Crystal record: Al3Ga3S6TeSe2 (Cm)

Al3Ga3S6TeSe2 was modelled from InGaS2Se (Cm; itself made from Ga2S3 by substitution) by replacing In by Al, then replacing 33.3% of the Se by Te in an ordered pattern.

Method
VASP relaxed the cell in HSE06, with PBE PAW potentials (Al, S, Ga_d, Se, Te_GW), a 450 eV cutoff, Gaussian smearing of 0.1 eV, 25% exact exchange screened at 0.2 1/Å, and energies, forces and stresses corrected to twice the k-points along each axis by r2SCAN's change. A copy was also relaxed with r2SCAN (VASP).

Computing times, on virtual CPUs of a shared Intel Xeon server
Method | k-points | One run
HSE06 (VASP) | 3×2×2 | not given
r2SCAN (VASP) | 6×4×4 | not given
r2SCAN+D3(BJ) (GPAW) | 6×4×4 | 12 min on 8 CPUs
DD-r2SCANH (VASP) | 4×2×2 | not given
One run is the wall time to compute the 15-atom cell from scratch, at fixed geometry with those k-points, plus any analysis of its bands, orbitals and charges, which differs between methods. One run of DD-r2SCANH (VASP) leaves out the run for its permittivity. Semilocal runs correct the energies, forces and stresses of HSE06 (VASP) for a coarse k-mesh, and a single run's time leaves them out.

Spin-orbit coupling is left out of the properties listed below, though the crystal holds Te. The formation energy's elemental references include the S8 molecule. The HSE06 k-mesh is coarse, which can put its gap about 0.05 eV off.

Structure
The crystal is monoclinic (Cm). Its primitive cell in POSCAR format:
Al3Ga3S6TeSe2
1.0
-2.3685 0 4.9196
4.1069 -5.5752 4.9903
4.1069 5.5752 4.9903
S Ga Te Se Al
6 3 1 2 3
Direct
0.9119 0.3306 0.3306
0.9238 0.654 0.9862
0.9238 0.9862 0.654
0.5727 0.0115 0.3441
0.5727 0.3441 0.0115
0.5816 0.6679 0.6679
0.1584 0.1723 0.507
0.1584 0.507 0.1723
0.1716 0.8312 0.8312
0.2813 0.0014 0.0014
0.2453 0.3357 0.666
0.2453 0.666 0.3357
0.8284 0.1709 0.1709
0.8373 0.4937 0.8275
0.8373 0.8275 0.4937

Properties
Method | Band gap (eV) | Formation energy (eV/atom) | Volume per atom (Å³)
HSE06 | 1.60 | −0.863 | 23.81
r2SCAN | 1.09 | −0.905 | 23.63

In HSE06 the gap is indirect; the valence edge is mainly Se p and Te p. Local-orbital WC in the program GPAW disagrees on the band gap, giving 0.50 eV. PBEsol in the program GPAW disagrees on the band gap, giving 0.55 eV.

Stability
At 0 K, the machine-learned potential PET-OMat-S finds no imaginary vibration in a supercell of 30 atoms.